Relaxed structures: SiO2

The crystal structure of SiO2 was changed from P1 to rutile, P3221 or P41212. The composition was held, and the atoms and the lattice relaxed within each structure's symmetry.

SiO2 (P41212), relaxed in PBE (CP2K):
{"group": "P4_12_12", "cell": {"a": 5.107, "c": 7.145}, "sites": [["O", "8b", 0.0836, 0.2427, 0.8311], ["Si", "4a", 0.2105, 0.7895, 0.25]]}
